Relaxed structures: Zn3InAlO6

The amount of Cl in Zn3InAlO6 was varied, by putting it in place of one O atom (site 3 of 6) in cells of 44 and 11 atoms. In each cell the atoms and the lattice relaxed.

Zn3InAlO6 (R3m), relaxed in vdW-DF-cx (SIESTA):
{"group": "R3m", "cell": {"a": 3.28, "c": 41.383}, "sites": [["Al", "3a", 0, 0, 0.863], ["In", "3a", 0, 0, 0.9984], ["O", "3a", 0, 0, 0.0879], ["O", "3a", 0, 0, 0.1962], ["O", "3a", 0, 0, 0.3046], ["O", "3a", 0, 0, 0.6919], ["O", "3a", 0, 0, 0.8172], ["O", "3a", 0, 0, 0.9086], ["Zn", "3a", 0, 0, 0.1356], ["Zn", "3a", 0, 0, 0.2571], ["Zn", "3a", 0, 0, 0.7396]]}

Cl substituting for O (site 3 of 6) in Zn3InAlO6 (R3m), 4.17% Cl, relaxed in PBEsol (VASP):
{"group": "R3m", "cell": {"a": 6.524, "c": 42.385}, "sites": [["Al", "3a", 0, 0, 0.6287], ["Al", "9b", 0.1672, 0.3343, 0.969], ["Cl", "3a", 0, 0, 0.6876], ["In", "3a", 0, 0, 0.5029], ["In", "9b", 0, 0.5, 0.5015], ["O", "3a", 0, 0, 0.195], ["O", "3a", 0, 0, 0.3032], ["O", "3a", 0, 0, 0.4113], ["O", "3a", 0, 0, 0.5865], ["O", "3a", 0, 0, 0.8086], ["O", "9b", 0.0002, 0.5001, 0.6808], ["O", "9b", 0.0088, 0.5044, 0.302], ["O", "9b", 0.167, 0.334, 0.9245], ["O", "9b", 0.1682, 0.3364, 0.1426], ["O", "9b", 0.1684, 0.3369, 0.5281], ["O", "9b", 0.1688, 0.3376, 0.7478], ["Zn", "3a", 0, 0, 0.2411], ["Zn", "3a", 0, 0, 0.3646], ["Zn", "3a", 0, 0, 0.7623], ["Zn", "9b", 0.1701, 0.3402, 0.0967], ["Zn", "9b", 0.1714, 0.3428, 0.5738], ["Zn", "9b", 0.195, 0.39, 0.7027]]}

Cl substituting for O (site 3 of 6) in Zn3InAlO6 (R3m), 4.17% Cl, relaxed in vdW-DF-cx (SIESTA):
{"group": "R3m", "cell": {"a": 6.58, "c": 42.374}, "sites": [["Al", "3a", 0, 0, 0.8709], ["Al", "9b", 0.001, 0.5005, 0.8643], ["Cl", "3a", 0, 0, 0.8121], ["In", "3a", 0, 0, 0.997], ["In", "9b", 0.0001, 0.5, 0.9985], ["O", "3a", 0, 0, 0.0887], ["O", "3a", 0, 0, 0.1967], ["O", "3a", 0, 0, 0.3049], ["O", "3a", 0, 0, 0.6917], ["O", "3a", 0, 0, 0.9135], ["O", "9b", 0.0007, 0.5003, 0.9089], ["O", "9b", 0.001, 0.5005, 0.8189], ["O", "9b", 0.0035, 0.5017, 0.691], ["O", "9b", 0.004, 0.502, 0.305], ["O", "9b", 0.0041, 0.502, 0.0858], ["O", "9b", 0.1708, 0.3415, 0.5311], ["Zn", "3a", 0, 0, 0.1354], ["Zn", "3a", 0, 0, 0.2585], ["Zn", "3a", 0, 0, 0.7381], ["Zn", "9b", 0.006, 0.503, 0.7371], ["Zn", "9b", 0.0091, 0.5046, 0.2591], ["Zn", "9b", 0.058, 0.529, 0.1309]]}

Cl substituting for O (site 3 of 6) in Zn3InAlO6 (R3m), 16.7% Cl, relaxed in PBEsol (VASP):
11
Lattice="-2.82 0 1.6281 2.82 0 1.6281 0.94 15.5633 -1.6281" pbc="T T T"
O 0 3.503 0
Zn 0 5.505 0
O 0 9.697 0
Zn 0 12.347 0
O 0 14.273 0
O 0.94 0.926 1.628
Zn 0.94 2.908 1.628
Cl 0.94 7.367 1.628
Al 0.94 9.801 1.628
O 0.94 11.646 1.628
In 0.94 15.409 1.628

Cl substituting for O (site 3 of 6) in Zn3InAlO6 (R3m), 16.7% Cl, relaxed in vdW-DF-cx (SIESTA):
11
Lattice="-2.835 0 1.6368 2.835 0 1.6368 0.945 15.625 -1.6368" pbc="T T T"
O 0 3.526 0
Zn 0 5.526 0
O 0 9.742 0
Zn 0 12.379 0
O 0 14.318 0
O 0.945 0.936 1.637
Zn 0.945 2.923 1.637
Cl 0.945 7.402 1.637
Al 0.945 9.836 1.637
O 0.945 11.698 1.637
In 0.945 15.464 1.637
